Relaxed structures: Hf8Al2C3N3

One point defect at a time was put into Hf8Al2C3N3: N-on-C antisite (site 1 of 2); N vacancy (site 1 of 2); Hf vacancy (next to 3 C). The perfect cell has 48 atoms. Its lattice was held, and the atoms relaxed.

Hf8Al2C3N3 (P-3m1), relaxed in r2SCAN:
{"group": "P-3m1", "cell": {"a": 3.247, "c": 24.691}, "sites": [["Al", "2d", "1/3", "2/3", 0.7469], ["C", "1a", 0, 0, 0], ["C", "2d", "1/3", "2/3", 0.111], ["Hf", "2c", 0, 0, 0.1587], ["Hf", "2c", 0, 0, 0.3451], ["Hf", "2d", "1/3", "2/3", 0.554], ["Hf", "2d", "1/3", "2/3", 0.9473], ["N", "1b", 0, 0, 0.5], ["N", "2d", "1/3", "2/3", 0.3964]]}

Hf8Al2C3N3 (P-3m1), relaxed in PBEsol:
{"group": "P-3m1", "cell": {"a": 3.229, "c": 24.547}, "sites": [["Al", "2d", "1/3", "2/3", 0.253], ["C", "1a", 0, 0, 0], ["C", "2d", "1/3", "2/3", 0.8893], ["Hf", "2c", 0, 0, 0.1585], ["Hf", "2c", 0, 0, 0.3455], ["Hf", "2d", "1/3", "2/3", 0.0526], ["Hf", "2d", "1/3", "2/3", 0.4463], ["N", "1b", 0, 0, 0.5], ["N", "2d", "1/3", "2/3", 0.6042]]}

Hf8Al2C3N3 (P-3m1), relaxed in r2SCAN+D3(BJ)-ATM:
{"group": "P-3m1", "cell": {"a": 3.239, "c": 24.631}, "sites": [["Al", "2d", "1/3", "2/3", 0.2531], ["C", "1a", 0, 0, 0], ["C", "2d", "1/3", "2/3", 0.8889], ["Hf", "2c", 0, 0, 0.1589], ["Hf", "2c", 0, 0, 0.3449], ["Hf", "2d", "1/3", "2/3", 0.0528], ["Hf", "2d", "1/3", "2/3", 0.446], ["N", "1b", 0, 0, 0.5], ["N", "2d", "1/3", "2/3", 0.6038]]}

A neutral N-on-C antisite (site 1 of 2) in Hf8Al2C3N3 (P-3m1), 48-atom cell, relaxed in r2SCAN:
{"group": "P-31m", "cell": {"a": 5.623, "c": 24.691}, "sites": [["Al", "6k", 0, 0.3345, 0.2525], ["C", "2c", "1/3", "2/3", 0], ["C", "6k", 0, 0.3327, 0.8901], ["Hf", "2e", 0, 0, 0.1586], ["Hf", "2e", 0, 0, 0.3447], ["Hf", "4h", "1/3", "2/3", 0.1584], ["Hf", "4h", "1/3", "2/3", 0.3448], ["Hf", "6k", 0, 0.3333, 0.4459], ["Hf", "6k", 0, 0.3336, 0.0528], ["N", "1a", 0, 0, 0], ["N", "1b", 0, 0, 0.5], ["N", "2d", "1/3", "2/3", 0.5], ["N", "6k", 0, 0.3333, 0.6038]]}

A neutral N-on-C antisite (site 1 of 2) in Hf8Al2C3N3 (P-3m1), 48-atom cell, relaxed in PBEsol:
{"group": "P-31m", "cell": {"a": 5.592, "c": 24.547}, "sites": [["Al", "6k", 0, 0.3342, 0.2524], ["C", "2c", "1/3", "2/3", 0], ["C", "6k", 0, 0.3328, 0.8902], ["Hf", "2e", 0, 0, 0.1582], ["Hf", "2e", 0, 0, 0.3452], ["Hf", "4h", "1/3", "2/3", 0.158], ["Hf", "4h", "1/3", "2/3", 0.3453], ["Hf", "6k", 0, 0.3331, 0.0526], ["Hf", "6k", 0, 0.3333, 0.4462], ["N", "1a", 0, 0, 0], ["N", "1b", 0, 0, 0.5], ["N", "2d", "1/3", "2/3", 0.5], ["N", "6k", 0, 0.3333, 0.6044]]}

A neutral N vacancy (site 1 of 2) in Hf8Al2C3N3 (P-3m1), 48-atom cell, relaxed in r2SCAN:
{"group": "P-31m", "cell": {"a": 5.623, "c": 24.691}, "sites": [["Al", "6k", 0, 0.328, 0.2533], ["C", "1a", 0, 0, 0], ["C", "2c", "1/3", "2/3", 0], ["C", "6k", 0, 0.3337, 0.8889], ["Hf", "2e", 0, 0, 0.1583], ["Hf", "2e", 0, 0, 0.3464], ["Hf", "4h", "1/3", "2/3", 0.1588], ["Hf", "4h", "1/3", "2/3", 0.3447], ["Hf", "6k", 0, 0.3334, 0.0527], ["Hf", "6k", 0, 0.3408, 0.4468], ["N", "2d", "1/3", "2/3", 0.5], ["N", "6k", 0, 0.3357, 0.6046]]}

A neutral N vacancy (site 1 of 2) in Hf8Al2C3N3 (P-3m1), 48-atom cell, relaxed in PBEsol:
{"group": "P-31m", "cell": {"a": 5.592, "c": 24.547}, "sites": [["Al", "6k", 0, 0.3285, 0.2531], ["C", "1a", 0, 0, 0], ["C", "2c", "1/3", "2/3", 0], ["C", "6k", 0, 0.3337, 0.8892], ["Hf", "2e", 0, 0, 0.1582], ["Hf", "2e", 0, 0, 0.347], ["Hf", "4h", "1/3", "2/3", 0.1586], ["Hf", "4h", "1/3", "2/3", 0.3449], ["Hf", "6k", 0, 0.3334, 0.0527], ["Hf", "6k", 0, 0.3426, 0.4467], ["N", "2d", "1/3", "2/3", 0.5], ["N", "6k", 0, 0.3352, 0.6048]]}

A neutral Hf vacancy (next to 3 C) in Hf8Al2C3N3 (P-3m1), 48-atom cell, relaxed in r2SCAN:
{"group": "P31m", "cell": {"a": 5.623, "c": 24.691}, "sites": [["Al", "3c", 0, 0.3275, 0.2528], ["Al", "3c", 0, 0.6677, 0.7469], ["C", "1a", 0, 0, 0.0014], ["C", "2b", "1/3", "2/3", 0.9994], ["C", "3c", 0, 0.3331, 0.8891], ["C", "3c", 0, 0.6432, 0.1095], ["Hf", "1a", 0, 0, 0.3453], ["Hf", "1a", 0, 0, 0.6548], ["Hf", "1a", 0, 0, 0.8412], ["Hf", "2b", "1/3", "2/3", 0.1573], ["Hf", "2b", "1/3", "2/3", 0.3454], ["Hf", "2b", "1/3", "2/3", 0.6551], ["Hf", "2b", "1/3", "2/3", 0.8407], ["Hf", "3c", 0, 0.3283, 0.0541], ["Hf", "3c", 0, 0.3331, 0.4464], ["Hf", "3c", 0, 0.6654, 0.9472], ["Hf", "3c", 0, 0.6666, 0.5542], ["N", "1a", 0, 0, 0.5003], ["N", "2b", "1/3", "2/3", 0.5003], ["N", "3c", 0, 0.3336, 0.6038], ["N", "3c", 0, 0.6655, 0.3968]]}

A neutral Hf vacancy (next to 3 C) in Hf8Al2C3N3 (P-3m1), 48-atom cell, relaxed in PBEsol:
{"group": "P31m", "cell": {"a": 5.592, "c": 24.547}, "sites": [["Al", "3c", 0, 0.323, 0.2524], ["Al", "3c", 0, 0.6674, 0.7471], ["C", "1a", 0, 0, 0.0017], ["C", "2b", "1/3", "2/3", 0.9999], ["C", "3c", 0, 0.3329, 0.8896], ["C", "3c", 0, 0.6462, 0.11], ["Hf", "1a", 0, 0, 0.3457], ["Hf", "1a", 0, 0, 0.6543], ["Hf", "1a", 0, 0, 0.8416], ["Hf", "2b", "1/3", "2/3", 0.1575], ["Hf", "2b", "1/3", "2/3", 0.3452], ["Hf", "2b", "1/3", "2/3", 0.6545], ["Hf", "2b", "1/3", "2/3", 0.8411], ["Hf", "3c", 0, 0.3287, 0.0541], ["Hf", "3c", 0, 0.3333, 0.4464], ["Hf", "3c", 0, 0.6655, 0.9473], ["Hf", "3c", 0, 0.6666, 0.5538], ["N", "1a", 0, 0, 0.5], ["N", "2b", "1/3", "2/3", 0.5], ["N", "3c", 0, 0.3335, 0.6043], ["N", "3c", 0, 0.6652, 0.3959]]}

A neutral Hf vacancy (next to 3 C) in Hf8Al2C3N3 (P-3m1), 48-atom cell, relaxed in r2SCAN+D3(BJ)-ATM:
{"group": "P31m", "cell": {"a": 5.611, "c": 24.631}, "sites": [["Al", "3c", 0, 0.3254, 0.2526], ["Al", "3c", 0, 0.6677, 0.747], ["C", "1a", 0, 0, 0.0016], ["C", "2b", "1/3", "2/3", 0.9995], ["C", "3c", 0, 0.333, 0.8891], ["C", "3c", 0, 0.6439, 0.1098], ["Hf", "1a", 0, 0, 0.3452], ["Hf", "1a", 0, 0, 0.6549], ["Hf", "1a", 0, 0, 0.8411], ["Hf", "2b", "1/3", "2/3", 0.1576], ["Hf", "2b", "1/3", "2/3", 0.345], ["Hf", "2b", "1/3", "2/3", 0.6552], ["Hf", "2b", "1/3", "2/3", 0.8406], ["Hf", "3c", 0, 0.3284, 0.0543], ["Hf", "3c", 0, 0.3332, 0.4462], ["Hf", "3c", 0, 0.6654, 0.9472], ["Hf", "3c", 0, 0.6666, 0.5542], ["N", "1a", 0, 0, 0.5002], ["N", "2b", "1/3", "2/3", 0.5002], ["N", "3c", 0, 0.3336, 0.6039], ["N", "3c", 0, 0.6653, 0.3965]]}
